Relaxed structures: HfZr3O8

Biaxial strain was applied to HfZr3O8 in the (001) plane. Positive strain is tensile. The atoms and the rest of the lattice relaxed, so that the only stress is the imposed one.

HfZr3O8 (I-42m), +0.75% biaxial strain in the (001) plane, relaxed in PBE (Quantum ESPRESSO) (doubtful):
{"group": "I-42m", "cell": {"a": 5.153, "c": 10.511}, "sites": [["Hf", "2a", 0, 0, 0], ["O", "8i", 0.2459, 0.2459, 0.8465], ["O", "8i", 0.2493, 0.2493, 0.596], ["Zr", "2b", 0, 0, 0.5], ["Zr", "4d", 0, 0.5, 0.25]]}

HfZr3O8 (I-42m), +1.5% biaxial strain in the (001) plane, relaxed in PBE (Quantum ESPRESSO) (doubtful):
{"group": "I-42m", "cell": {"a": 5.191, "c": 10.482}, "sites": [["Hf", "2a", 0, 0, 0], ["O", "8i", 0.245, 0.245, 0.8459], ["O", "8i", 0.249, 0.249, 0.5953], ["Zr", "2b", 0, 0, 0.5], ["Zr", "4d", 0, 0.5, 0.25]]}

HfZr3O8 (I-42m), +2.25% biaxial strain in the (001) plane, relaxed in PBE (Quantum ESPRESSO) (doubtful):
{"group": "I-42m", "cell": {"a": 5.23, "c": 10.457}, "sites": [["Hf", "2a", 0, 0, 0], ["O", "8i", 0.2439, 0.2439, 0.8451], ["O", "8i", 0.2486, 0.2486, 0.5946], ["Zr", "2b", 0, 0, 0.5], ["Zr", "4d", 0, 0.5, 0.25]]}

HfZr3O8 (I-42m), +2.25% biaxial strain in the (001) plane, other dimensions held, relaxed in PBE (Quantum ESPRESSO) (doubtful):
{"group": "I-42m", "cell": {"a": 5.23, "c": 10.542}, "sites": [["Hf", "2a", 0, 0, 0], ["O", "8i", 0.2444, 0.2444, 0.8439], ["O", "8i", 0.2488, 0.2488, 0.5934], ["Zr", "2b", 0, 0, 0.5], ["Zr", "4d", 0, 0.5, 0.25]]}
